Crystal record: Hf2RuN (Immm)

Hf2RuN was derived from Hf2TiN (Immm) by replacing Ti by Ru.

We optimised the atoms and lattice with plane-wave PBEsol in our DFT code, keeping the symmetry. For comparison we relaxed it with the hybrid HSE06 (our DFT code), the machine-learned potential PET-OMat-S and r2SCAN (our DFT code).

Computing times, on virtual CPUs of a shared AMD EPYC server
Method | k-points | One run
PBEsol (our DFT code) | 12×12×12 | 51 s on 1 CPU
r2SCAN (our DFT code) | 12×12×12 | 50 s on 1 CPU
MN15-L (VASP) | 12×12×12 | not given
HSE06 (our DFT code) | 10×10×10 | 36 s on 8 CPUs
PET-OMat-S | n/a | under 1 s on 1 CPU
PBEsol+DMFT (w2dynamics) | 12×12×12 | not given
One run is the wall time to compute the 4-atom cell from scratch, at fixed geometry with those k-points, plus any analysis of its bands, orbitals and charges, which differs between methods. DMFT's k-points and times are for primitive cells, which can have fewer atoms, and one run covers its bands and all the iterations of its loop.

A machine-learned potential finds that this structure, once disturbed, distorts and gains at least 36 meV per atom. The Fermi velocity is from interpolated bands, which at times puts it 10 to 20% too low. HSE06 tends to make a metal's bands too wide and its moments too large, so a GGA is often nearer to measurement. The density of states is a broadened average over interpolated bands, and can be 20% or more from the value at the Fermi level itself.

The crystal is orthorhombic (Immm). Its primitive cell in extended XYZ format, in Å:
4
Lattice="-3.1504 0 0 0 4.0574 0 1.5752 -2.0287 -4.768" pbc="T T T"
N 0 2.029 0
Ru 0 0 0
Hf -1.575 2.029 -1.475
Hf 0 0 -3.293

At 0 K, PBEsol finds no imaginary vibration at the zone centre, though PET-OMat-S finds it unstable, with imaginary vibration at the zone centre (down to 89i cm⁻¹).

Property | PBEsol | HSE06 | PET-OMat-S | r2SCAN
Formation energy (eV/atom) | −0.676 | −0.687 | −0.631 | −0.680
Volume per atom (Å³) | 15.24 | 15.68 | 15.73 | 15.63
Bulk modulus (GPa) | 177 | n/a | 155 | 174
Density of states at E_F (states/eV per atom) | 0.80 | 0.46 | n/a | 0.71
Shear modulus (GPa) | 81 | n/a | 52 | 82
Debye temperature from elasticity (K) | 336 | n/a | 274 | 341
Highest phonon at Γ (cm⁻¹) | 677 | 718 | 577 | 675
Mean Fermi velocity (10⁵ m/s) | 2.9 | 4.3 | n/a | 3.2

It has no band gap in PBEsol, and the states at the Fermi level are mainly Hf d and Ru d. It has none in HSE06 either. Dynamical mean-field theory (PBEsol+DMFT in w2dynamics; U = 4.8 eV and J = 0.62 eV on Ru d; a static U of 6 eV on N p) describes the paramagnet at 600 K. Such results depend on U and J, and some true Mott insulators stay metals. The paramagnet is a Fermi liquid. It has a mass enhancement of 1.1 and no large unscreened d moment.